Crystal record: MgYZn4 (Immm)

MgYZn4 was derived from CaYZn4 (Immm) by replacing Ca by Mg.

We optimised the atoms and lattice with plane-wave r2SCAN, keeping the symmetry. For comparison we relaxed it with the hybrid HSE06, PBEsol and the machine-learned potential MACE-MPA-0.

Computing times, on virtual CPUs of a shared AMD EPYC server
Method | k-points | One run
r2SCAN | 10×10×10 | 88 s on 1 CPU
PBEsol | 10×10×10 | 55 s on 1 CPU
r2SCAN+SOC | 10×10×10 | 1.8 min on 2 CPUs
HISS | 8×8×8 | 46 s on 6 CPUs
HSE06 | 8×8×8 | 36 s on 8 CPUs
MACE-MPA-0 | n/a | under 1 s on 1 CPU
One run is the wall time to compute the 6-atom cell from scratch, at fixed geometry with those k-points, plus any analysis of its bands, orbitals and charges, which differs between methods.

A machine-learned potential finds that this structure, once disturbed, distorts and gains at least 21 meV per atom. HSE06 tends to make a metal's bands too wide and its moments too large, so a GGA is often nearer to measurement. The density of states is a broadened average over interpolated bands, and can be 20% or more from the value at the Fermi level itself.

data_MgYZn4
_symmetry_space_group_name_H-M 'Immm'
_symmetry_Int_Tables_number 71
_cell_length_a 4.422
_cell_length_b 6.675
_cell_length_c 7.533
_cell_angle_alpha 90
_cell_angle_beta 90
_cell_angle_gamma 90
loop_
_atom_site_label
_atom_site_fract_x
_atom_site_fract_y
_atom_site_fract_z
Mg1 0 0 0
Zn1 0 0.2469 0.3334
Y1 0 0.5 0

At 0 K, r2SCAN finds it unstable, with imaginary vibration at the zone centre (down to 71i cm⁻¹).

Property | r2SCAN | HSE06 | PBEsol | MACE-MPA-0
Formation energy (eV/atom) | −0.256 | −0.241 | −0.235 | −0.251
Volume per atom (Å³) | 18.53 | 19.15 | 18.08 | 18.95
Bulk modulus (GPa) | n/a | n/a | 69 | 58
Density of states at E_F (states/eV per atom) | 0.40 | 0.35 | 0.44 | n/a
Shear modulus (GPa) | n/a | n/a | 36 | 31
Debye temperature from elasticity (K) | n/a | n/a | 318 | 296
Highest phonon at Γ (cm⁻¹) | 230 | 223 | 237 | 211

It has no band gap in r2SCAN, and the states at the Fermi level are mainly Y d and Zn p. It has none in HISS or HSE06 either.